Ba4Ni4SiGe7 (Cm)

Ba4Ni4SiGe7 was modelled from CaNiGe2 (Cmcm) by replacing Ca by Ba, then replacing 12.5% of the Ge by Si in an ordered pattern.

How was it computed?
The geometry is from PBEsol (420 eV cutoff) under symmetry constraints. Values from the hybrid HSE06 follow a separate relaxation.

Computing times, on virtual CPUs of a shared AMD EPYC server
Method | k-points | One run
PBEsol | 6×6×4 | 3.7 min on 1 CPU
r2SCAN | 6×6×4 | 2.1 min on 2 CPUs
HSE06 | 6×6×4 | 2.6 min on 12 CPUs
One run is the wall time to compute the 16-atom cell from scratch, at fixed geometry with those k-points, plus any analysis of its bands, orbitals and charges, which differs between methods.

The properties listed below are for a state with no moment on Ni. HSE06 tends to make a metal's bands too wide and its moments too large, so a GGA is often nearer to measurement. The density of states is a broadened average over interpolated bands, and can be 20% or more from the value at the Fermi level itself. The k-mesh alone can make changes of about 3% in the density of states, so its trend here is hardly resolved.

What does the calculation predict?
Property | Method and value
Formation energy (eV/atom) | PBEsol gives −0.490, HSE06 gives −0.425
Volume per atom (Å³) | PBEsol gives 20.84, HSE06 gives 21.41
Bulk modulus (GPa) | PBEsol gives 74
Density of states within 0.4 eV of E_F (states/eV per atom) | PBEsol gives 0.61, HSE06 gives 0.45

It has no band gap in PBEsol. It has none in HSE06 either.

What is known of its stability?
At 0 K, PBEsol finds no imaginary vibration at the zone centre. Its PBEsol energy of mixing from BaNiGe2 and BaNiSi2 in the Cmcm structure is +6 meV/atom.

Where are the atoms?
The crystal is monoclinic (Cm). Its primitive cell in POSCAR format:
Ba4Ni4SiGe7
1.0
-4.5692 -0.0005 4.2186
4.5692 0.0005 4.2186
2.2854 8.6499 0
Ba Ni Si Ge
4 4 1 7
Direct
0.1753 0.0747 0.214
0.6827 0.5673 0.2173
0.3208 0.4289 0.7841
0.8211 0.9292 0.7841
0.2858 0.9642 0.6429
0.7828 0.4672 0.6316
0.217 0.5345 0.3652
0.7155 0.033 0.3652
0.3542 0.8958 0.9135
0.8524 0.3976 0.9112
0.1525 0.6108 0.0842
0.6392 0.0975 0.0842
0.0023 0.2477 0.4979
0.4967 0.7533 0.4969
0.498 0.2465 0.5039
0.0035 0.752 0.5039